Computed properties of MgZr6Bi2 (P-62m)

The starting structure is a calculated one from the Open Quantum Materials Database.

How was it computed?
r2SCAN: meta-GGA DFT (our DFT code), gave the structure
HSE06: hybrid DFT (our DFT code), at the r2SCAN geometry
PBEsol: plane-wave DFT (our DFT code), relaxed for itself
SevenNet-0: machine-learned potential, relaxed for itself

Computing times, on virtual CPUs of a shared AMD EPYC server
Method | k-points | One run
r2SCAN (our DFT code) | 5×5×8 | 50 s on 1 CPU
r2SCAN (VASP) | 5×5×8 | not given
PBEsol (our DFT code) | 5×5×8 | 25 s on 1 CPU
MGGAC (VASP) | 5×5×8 | not given
r2SCAN+SOC (our DFT code) | 5×5×8 | 2 min on 2 CPUs
HSE06 (our DFT code) | 5×5×8 | 2.1 min on 6 CPUs
SevenNet-0 | n/a | under 1 s on 1 CPU
One run is the wall time to compute the 9-atom cell from scratch, at fixed geometry with those k-points, plus any analysis of its bands, orbitals and charges, which differs between methods.

HSE06 tends to make a metal's bands too wide and its moments too large, so a GGA is often nearer to measurement. The density of states is a broadened average over interpolated bands, and can be 20% or more from the value at the Fermi level itself.

What does the calculation predict?
Property | r2SCAN | HSE06 | PBEsol | SevenNet-0
Formation energy (eV/atom) | −0.229 | n/a | −0.190 | −0.141
Volume per atom (Å³) | 23.53 | n/a | 22.78 | 23.73
Bulk modulus (GPa) | n/a | n/a | 101 | 93
Density of states at E_F (states/eV per atom) | 0.61 | 0.48 | 0.70 | n/a
Shear modulus (GPa) | n/a | n/a | 44 | 19
Debye temperature from elasticity (K) | n/a | n/a | 275 | 183
Highest phonon at Γ (cm⁻¹) | n/a | n/a | 391 | 319

It has no band gap in r2SCAN, and the states at the Fermi level are mainly Zr d. It has none in HSE06 either.

What is known of its stability?
At 0 K, PBEsol finds no imaginary vibration at the zone centre.

Where are the atoms?
{"space_group": "P-62m (No. 189)", "abc_angstrom": [7.826, 7.826, 3.993], "angles": [90, 90, 120], "sites": [["Mg", "1a", 0, 0, 0], ["Zr", "3f", 0, 0.4028, 0], ["Zr", "3g", 0, 0.7548, 0.5], ["Bi", "2d", 0.3333, 0.6667, 0.5]]}